Relaxed structures: TiMnRuSn

In TiMnRuSn, one Mn atom in 8 was replaced by Co, Ni or Zn. All runs used one cell of 32 atoms, in which the atoms and the lattice relaxed.

Co substituting for Mn in TiMnRuSn (F-43m), 1 in 8, spin-polarized, relaxed in PBEsol:
{"group": "F-43m", "cell": {"a": 12.28}, "sites": [["Co", "4d", 0.25, 0.25, 0.75], ["Mn", "4c", 0.25, 0.25, 0.25], ["Mn", "24f", 0, 0, 0.25], ["Ru", "4a", 0, 0, 0], ["Ru", "4b", 0, 0, 0.5], ["Ru", "24g", 0.0008, 0.25, 0.25], ["Sn", "16e", 0.1247, 0.1247, 0.3753], ["Sn", "16e", 0.1254, 0.1254, 0.8746], ["Ti", "16e", 0.1239, 0.1239, 0.1239], ["Ti", "16e", 0.1242, 0.1242, 0.6242]]}

Co substituting for Mn in TiMnRuSn (F-43m), 1 in 8, spin-polarized, relaxed in r2SCAN (doubtful):
{"group": "F-43m", "cell": {"a": 12.405}, "sites": [["Co", "4d", 0.25, 0.25, 0.75], ["Mn", "4c", 0.25, 0.25, 0.25], ["Mn", "24f", 0, 0, 0.2496], ["Ru", "4a", 0, 0, 0], ["Ru", "4b", 0, 0, 0.5], ["Ru", "24g", 0.0023, 0.25, 0.25], ["Sn", "16e", 0.1232, 0.1232, 0.3768], ["Sn", "16e", 0.1265, 0.1265, 0.8735], ["Ti", "16e", 0.1213, 0.1213, 0.1213], ["Ti", "16e", 0.125, 0.125, 0.625]]}

Ni substituting for Mn in TiMnRuSn (F-43m), 1 in 8, spin-polarized, relaxed in PBEsol:
{"group": "F-43m", "cell": {"a": 12.29}, "sites": [["Mn", "4c", 0.25, 0.25, 0.25], ["Mn", "24f", 0, 0, 0.2499], ["Ni", "4d", 0.25, 0.25, 0.75], ["Ru", "4a", 0, 0, 0], ["Ru", "4b", 0, 0, 0.5], ["Ru", "24g", 0.002, 0.25, 0.25], ["Sn", "16e", 0.124, 0.124, 0.376], ["Sn", "16e", 0.1255, 0.1255, 0.8745], ["Ti", "16e", 0.1223, 0.1223, 0.1223], ["Ti", "16e", 0.1232, 0.1232, 0.6232]]}

Ni substituting for Mn in TiMnRuSn (F-43m), 1 in 8, spin-polarized, relaxed in r2SCAN (doubtful):
{"group": "F-43m", "cell": {"a": 12.4}, "sites": [["Mn", "4c", 0.25, 0.25, 0.25], ["Mn", "24f", 0, 0, 0.2497], ["Ni", "4d", 0.25, 0.25, 0.75], ["Ru", "4a", 0, 0, 0], ["Ru", "4b", 0, 0, 0.5], ["Ru", "24g", 0.0021, 0.25, 0.25], ["Sn", "16e", 0.1232, 0.1232, 0.3768], ["Sn", "16e", 0.1265, 0.1265, 0.8735], ["Ti", "16e", 0.121, 0.121, 0.121], ["Ti", "16e", 0.1244, 0.1244, 0.6244]]}

Zn substituting for Mn in TiMnRuSn (F-43m), 1 in 8, spin-polarized, relaxed in PBEsol:
{"group": "F-43m", "cell": {"a": 12.328}, "sites": [["Mn", "4c", 0.25, 0.25, 0.25], ["Mn", "24f", 0, 0, 0.25], ["Ru", "4a", 0, 0, 0], ["Ru", "4b", 0, 0, 0.5], ["Ru", "24g", 0.0016, 0.25, 0.25], ["Sn", "16e", 0.1238, 0.1238, 0.8762], ["Sn", "16e", 0.1241, 0.1241, 0.3759], ["Ti", "16e", 0.1219, 0.1219, 0.6219], ["Ti", "16e", 0.1222, 0.1222, 0.1222], ["Zn", "4d", 0.25, 0.25, 0.75]]}

Zn substituting for Mn in TiMnRuSn (F-43m), 1 in 8, spin-polarized, relaxed in r2SCAN (doubtful):
{"group": "F-43m", "cell": {"a": 12.427}, "sites": [["Mn", "4c", 0.25, 0.25, 0.25], ["Mn", "24f", 0, 0, 0.2498], ["Ru", "4a", 0, 0, 0], ["Ru", "4b", 0, 0, 0.5], ["Ru", "24g", 0.0018, 0.25, 0.25], ["Sn", "16e", 0.1233, 0.1233, 0.3767], ["Sn", "16e", 0.1244, 0.1244, 0.8756], ["Ti", "16e", 0.1213, 0.1213, 0.1213], ["Ti", "16e", 0.1229, 0.1229, 0.6229], ["Zn", "4d", 0.25, 0.25, 0.75]]}
